Relaxed structures: Rb2PtH6

Films of Rb2PtH6 with (110) faces were cut to different thicknesses. Each has the bulk's composition, and bare surfaces. The in-plane lattice was held at the bulk's, and all atoms relaxed.

Rb2PtH6 (Fm-3m), relaxed in HSE06 (VASP):
{"group": "Fm-3m", "cell": {"a": 8.551}, "sites": [["H", "24e", 0, 0, 0.1917], ["Pt", "4a", 0, 0, 0], ["Rb", "8c", 0.25, 0.25, 0.25]]}

The (110) surface of Rb2PtH6 (Fm-3m), 6.0 Å film, relaxed in HSE06 (VASP):
18
Lattice="6.0461 0 0 0 8.5505 0 0 0 18.3061" pbc="T T F"
H 1.913 4.275 6.666
H 4.133 4.275 6.666
Rb 0 2.288 7.682
Rb 0 6.263 7.682
H 3.023 2.636 7.805
H 3.023 5.915 7.805
Pt 3.023 4.275 7.853
H 1.843 4.275 9.016
H 4.203 4.275 9.016
H 1.18 0 9.29
H 4.866 0 9.29
Pt 0 0 10.454
H 0 1.639 10.501
H 0 6.911 10.501
Rb 3.023 1.987 10.624
Rb 3.023 6.563 10.624
H 1.11 0 11.64
H 4.936 0 11.64

The (110) surface of Rb2PtH6 (Fm-3m), 6.0 Å film, relaxed in PBEsol (Quantum ESPRESSO):
18
Lattice="5.9566 0 0 0 8.4239 0 0 0 18.3061" pbc="T T F"
H 1.869 4.212 6.673
H 4.087 4.212 6.673
Rb 0 2.248 7.699
Rb 0 6.176 7.699
H 2.978 2.567 7.814
H 2.978 5.857 7.814
Pt 2.978 4.212 7.868
H 1.793 4.212 9.034
H 4.164 4.212 9.034
H 1.185 0 9.272
H 4.771 0 9.272
Pt 0 0 10.438
H 0 1.645 10.492
H 0 6.779 10.492
Rb 2.978 1.964 10.607
Rb 2.978 6.46 10.607
H 1.109 0 11.634
H 4.848 0 11.634

The (110) surface of Rb2PtH6 (Fm-3m), 6.0 Å film, relaxed in r2SCAN (VASP):
18
Lattice="6.0082 0 0 0 8.4969 0 0 0 18.3061" pbc="T T F"
H 1.892 4.248 6.655
H 4.116 4.248 6.655
Rb 0 2.26 7.676
Rb 0 6.237 7.676
H 3.004 2.606 7.796
Pt 3.004 4.248 7.842
H 3.004 5.891 7.796
H 1.821 4.248 9.008
H 4.187 4.248 9.008
H 1.183 0 9.298
H 4.826 0 9.298
Pt 0 0 10.464
H 0 1.643 10.51
H 0 6.854 10.51
Rb 3.004 1.989 10.63
Rb 3.004 6.508 10.63
H 1.112 0 11.651
H 4.896 0 11.651

The (110) surface of Rb2PtH6 (Fm-3m), 8.9 Å film, relaxed in HSE06 (VASP):
27
Lattice="6.0461 0 0 0 8.5505 0 0 0 21.2847" pbc="T T F"
H 1.905 4.275 6.534
H 4.141 4.275 6.534
Rb 0 2.288 7.697
H 3.023 2.634 7.672
Pt 3.023 4.275 7.713
H 3.023 5.916 7.672
Rb 0 6.263 7.697
H 1.842 4.275 8.875
H 4.204 4.275 8.875
H 1.154 0 9.476
H 4.892 0 9.476
Pt 0 0 10.642
H 0 1.638 10.642
Rb 3.023 2.145 10.642
Rb 3.023 6.406 10.642
H 0 6.912 10.642
H 1.154 0 11.809
H 4.892 0 11.809
H 1.842 4.275 12.41
H 4.204 4.275 12.41
Rb 0 2.288 13.588
H 3.023 2.634 13.613
Pt 3.023 4.275 13.572
H 3.023 5.916 13.613
Rb 0 6.263 13.588
H 1.905 4.275 14.751
H 4.141 4.275 14.751

The (110) surface of Rb2PtH6 (Fm-3m), 8.9 Å film, relaxed in PBEsol (Quantum ESPRESSO):
27
Lattice="5.9566 0 0 0 8.4239 0 0 0 21.2847" pbc="T T F"
H 1.863 4.212 6.567
H 4.094 4.212 6.567
Rb 0 2.247 7.741
H 2.978 2.565 7.713
H 2.978 5.859 7.713
Rb 0 6.177 7.741
Pt 2.978 4.212 7.758
H 1.795 4.212 8.924
H 4.162 4.212 8.924
H 1.159 0 9.473
H 4.798 0 9.473
Pt 0 0 10.642
H 0 1.645 10.642
Rb 2.978 2.111 10.642
Rb 2.978 6.313 10.642
H 0 6.779 10.642
H 1.159 0 11.812
H 4.798 0 11.812
H 1.795 4.212 12.361
H 4.162 4.212 12.361
Rb 0 2.247 13.544
Pt 2.978 4.212 13.527
Rb 0 6.177 13.544
H 2.978 2.565 13.572
H 2.978 5.859 13.572
H 1.863 4.212 14.717
H 4.094 4.212 14.717

The (110) surface of Rb2PtH6 (Fm-3m), 8.9 Å film, relaxed in r2SCAN (VASP):
27
Lattice="6.0082 0 0 0 8.4969 0 0 0 21.2847" pbc="T T F"
H 1.884 4.248 6.538
H 4.124 4.248 6.538
Rb 0 2.262 7.7
H 3.004 2.604 7.682
Pt 3.004 4.248 7.719
H 3.004 5.893 7.682
Rb 0 6.235 7.7
H 1.822 4.248 8.884
H 4.186 4.248 8.884
H 1.157 0 9.475
H 4.852 0 9.475
Pt 0 0 10.642
H 0 1.642 10.642
Rb 3.004 2.132 10.642
Rb 3.004 6.364 10.642
H 0 6.855 10.642
H 1.157 0 11.81
H 4.852 0 11.81
H 1.822 4.248 12.401
H 4.186 4.248 12.401
Rb 0 2.262 13.585
H 3.004 2.604 13.603
Pt 3.004 4.248 13.565
H 3.004 5.893 13.603
Rb 0 6.235 13.585
H 1.884 4.248 14.747
H 4.124 4.248 14.747

The (110) surface of Rb2PtH6 (Fm-3m), 11.9 Å film, relaxed in HSE06 (VASP):
36
Lattice="6.0461 0 0 0 8.5505 0 0 0 24.2634" pbc="T T F"
H 1.907 4.275 6.548
H 4.139 4.275 6.548
Rb 0 2.283 7.649
Rb 0 6.267 7.649
H 3.023 2.634 7.691
Pt 3.023 4.275 7.729
H 3.023 5.916 7.691
H 1.84 4.275 8.889
H 4.206 4.275 8.889
H 1.161 0 9.368
H 4.886 0 9.368
Pt 0 0 10.529
H 0 1.639 10.543
H 0 6.912 10.543
Rb 3.023 2.145 10.653
Rb 3.023 6.406 10.653
H 1.154 0 11.691
H 4.892 0 11.691
H 1.869 4.275 12.573
H 4.177 4.275 12.573
Rb 0 2.13 13.611
Rb 0 6.42 13.611
H 3.023 2.637 13.721
Pt 3.023 4.275 13.734
H 3.023 5.914 13.721
H 1.862 4.275 14.896
H 4.184 4.275 14.896
H 1.183 0 15.375
H 4.863 0 15.375
Pt 0 0 16.534
H 0 1.641 16.573
Rb 3.023 1.992 16.614
Rb 3.023 6.559 16.614
H 0 6.91 16.573
H 1.116 0 17.715
H 4.93 0 17.715

The (110) surface of Rb2PtH6 (Fm-3m), 11.9 Å film, relaxed in PBEsol (Quantum ESPRESSO):
36
Lattice="5.9566 0 0 0 8.4239 0 0 0 24.2634" pbc="T T F"
H 1.864 4.212 6.608
H 4.092 4.212 6.608
Rb 0 2.248 7.719
Rb 0 6.176 7.719
H 2.978 2.565 7.757
Pt 2.978 4.212 7.8
H 2.978 5.859 7.757
H 1.792 4.212 8.963
H 4.165 4.212 8.963
H 1.166 0 9.394
H 4.79 0 9.394
Pt 0 0 10.559
H 0 1.645 10.571
H 0 6.779 10.571
Rb 2.978 2.11 10.68
Rb 2.978 6.314 10.68
H 1.157 0 11.727
H 4.8 0 11.727
H 1.822 4.212 12.537
H 4.135 4.212 12.537
Rb 0 2.102 13.584
Rb 0 6.322 13.584
H 2.978 2.567 13.692
Pt 2.978 4.212 13.705
H 2.978 5.857 13.692
H 1.812 4.212 14.869
H 4.145 4.212 14.869
H 1.186 0 15.3
H 4.77 0 15.3
Pt 0 0 16.463
H 0 1.647 16.506
Rb 2.978 1.964 16.544
Rb 2.978 6.46 16.544
H 0 6.777 16.506
H 1.114 0 17.656
H 4.843 0 17.656

The (110) surface of Rb2PtH6 (Fm-3m), 11.9 Å film, relaxed in r2SCAN (VASP):
36
Lattice="6.0082 0 0 0 8.4969 0 0 0 24.2634" pbc="T T F"
H 1.887 4.248 6.56
H 4.121 4.248 6.56
Rb 0 2.263 7.666
H 3.004 2.604 7.707
Pt 3.004 4.248 7.744
H 3.004 5.892 7.707
Rb 0 6.234 7.666
H 1.82 4.248 8.907
H 4.188 4.248 8.907
H 1.164 0 9.384
H 4.845 0 9.384
Pt 0 0 10.547
H 0 1.642 10.557
H 0 6.855 10.557
Rb 3.004 2.131 10.663
Rb 3.004 6.366 10.663
H 1.155 0 11.712
H 4.853 0 11.712
H 1.849 4.248 12.551
H 4.159 4.248 12.551
Rb 0 2.117 13.6
Rb 0 6.38 13.6
H 3.004 2.606 13.706
Pt 3.004 4.248 13.717
H 3.004 5.891 13.706
H 1.841 4.248 14.88
H 4.168 4.248 14.88
H 1.184 0 15.356
H 4.825 0 15.356
Pt 0 0 16.519
H 0 1.644 16.556
Rb 3.004 1.985 16.598
Rb 3.004 6.512 16.598
H 0 6.853 16.556
H 1.117 0 17.703
H 4.891 0 17.703
